Relaxed structures: Sc4ZrNi5

Shear strain was applied to Sc4ZrNi5 between [001] and [100]. The strain is the decrease of the right angle between them, in hundredths of a radian. Only the atoms relaxed in the strained cells.

Sc4ZrNi5 (P4/mmm), +1.5% shear strain between [001] and [100], relaxed in r2SCAN (VASP):
{"group": "P2/m", "cell": {"a": 3.151, "b": 3.151, "c": 15.952, "beta": 90.86}, "sites": [["Ni", "1h", 0.5, 0.5, 0.5], ["Ni", "2n", 0.4993, 0.5, 0.904], ["Ni", "2n", 0.4994, 0.5, 0.3018], ["Sc", "2m", 0.0001, 0, 0.5991], ["Sc", "2m", 0.0005, 0, 0.7972], ["Zr", "1a", 0, 0, 0]]}

Sc4ZrNi5 (P4/mmm), +1.5% shear strain between [001] and [100], relaxed in PBEsol (VASP):
{"group": "P2/m", "cell": {"a": 3.113, "b": 3.113, "c": 15.891, "beta": 90.86}, "sites": [["Ni", "1h", 0.5, 0.5, 0.5], ["Ni", "2n", 0.4988, 0.5, 0.3021], ["Ni", "2n", 0.4989, 0.5, 0.0998], ["Sc", "2m", 0.0005, 0, 0.599], ["Sc", "2m", 0.0016, 0, 0.7968], ["Zr", "1a", 0, 0, 0]]}

Sc4ZrNi5 (P4/mmm), +3% shear strain between [001] and [100], relaxed in r2SCAN (VASP):
{"group": "P2/m", "cell": {"a": 3.152, "b": 3.151, "c": 15.953, "beta": 91.72}, "sites": [["Ni", "1h", 0.5, 0.5, 0.5], ["Ni", "2n", 0.4987, 0.5, 0.3018], ["Ni", "2n", 0.4988, 0.5, 0.904], ["Sc", "2m", 0.0003, 0, 0.5991], ["Sc", "2m", 0.0012, 0, 0.7972], ["Zr", "1a", 0, 0, 0]]}

Sc4ZrNi5 (P4/mmm), +3% shear strain between [001] and [100], relaxed in PBEsol (VASP):
{"group": "P2/m", "cell": {"a": 3.113, "b": 3.113, "c": 15.892, "beta": 91.72}, "sites": [["Ni", "1h", 0.5, 0.5, 0.5], ["Ni", "2n", 0.4976, 0.5, 0.3022], ["Ni", "2n", 0.4977, 0.5, 0.0999], ["Sc", "2m", 0.0008, 0, 0.599], ["Sc", "2m", 0.0032, 0, 0.7968], ["Zr", "1a", 0, 0, 0]]}

Sc4ZrNi5 (P4/mmm), +4.5% shear strain between [001] and [100], relaxed in r2SCAN (VASP):
{"group": "P2/m", "cell": {"a": 3.152, "b": 3.151, "c": 15.955, "beta": 92.58}, "sites": [["Ni", "1h", 0.5, 0.5, 0.5], ["Ni", "2n", 0.4981, 0.5, 0.904], ["Ni", "2n", 0.4981, 0.5, 0.3018], ["Sc", "2m", 0.0004, 0, 0.5991], ["Sc", "2m", 0.0018, 0, 0.7972], ["Zr", "1a", 0, 0, 0]]}

Sc4ZrNi5 (P4/mmm), +4.5% shear strain between [001] and [100], relaxed in PBEsol (VASP):
{"group": "P2/m", "cell": {"a": 3.113, "b": 3.113, "c": 15.894, "beta": 92.58}, "sites": [["Ni", "1h", 0.5, 0.5, 0.5], ["Ni", "2n", 0.4963, 0.5, 0.3022], ["Ni", "2n", 0.4964, 0.5, 0.1001], ["Sc", "2m", 0.0014, 0, 0.599], ["Sc", "2m", 0.0052, 0, 0.7968], ["Zr", "1a", 0, 0, 0]]}
